Crystal record: Pd2PBr (P-1)

This crystal was modelled from Pd2PI (P-1; itself made from PdSe by substitution) by replacing I by Br.

Structure relaxed by PBE in the program VASP. Also run on that structure: SCAN (VASP). Relaxed separately: the machine-learned potential PET-OMat-S.

Computing times, on virtual CPUs of a shared server
Method | k-points | One run
PBE (VASP) | 5×5×5 | 3.7 min on 8 CPUs
SCAN (VASP) | 5×5×5 | 5 min on 16 CPUs
PET-OMat-S | n/a | under 1 s on 1 CPU
One run is the wall time to compute the 16-atom cell from scratch, at fixed geometry with those k-points, plus any analysis of its bands, orbitals and charges, which differs between methods.

An atom moved by 1.3 Å as the cell relaxed, so its bonds may not be those that it was built with. The cell's proportions changed by 64% as it relaxed. The density of states is a broadened average over interpolated bands, and can be 20% or more from the value at the Fermi level itself. The formation energy's elemental references include the Br2 molecule and orthorhombic P.

The crystal is triclinic (P-1). Its primitive cell in POSCAR format:
Pd2PBr
1.0
7.4968 -1.0237 -1.4158
-1.0401 6.9637 -0.4461
-1.5922 -0.2391 6.8343
P Pd Br
4 8 4
Direct
0.3476 0.7221 0.1966
0.8059 0.742 0.9015
0.6524 0.2779 0.8034
0.1941 0.258 0.0985
0.5673 0.7252 0.0357
0.2988 0.4859 0.3987
0.7012 0.5141 0.6013
0.4327 0.2748 0.9643
0.5 0 0.5
0 0.5 0
0.8606 0.0822 0.8847
0.1394 0.9178 0.1153
0.1674 0.2469 0.609
0.6736 0.2211 0.3144
0.8326 0.7531 0.391
0.3264 0.7789 0.6856

Method | Formation energy (eV/atom) | Volume per atom (Å³) | Bulk modulus (GPa) | Density of states within 0.4 eV of E_F (states/eV per atom)
PBE | −0.335 | 20.75 | n/a | 0.33
PET-OMat-S | −0.363 | 20.90 | 61 | n/a
SCAN | n/a | n/a | n/a | 0.28

It has no band gap in PBE. Local-orbital PBE in the program SIESTA has no result, as its relaxation didn't settle in 14 steps.

At 0 K, PET-OMat-S finds no imaginary vibration at the zone centre.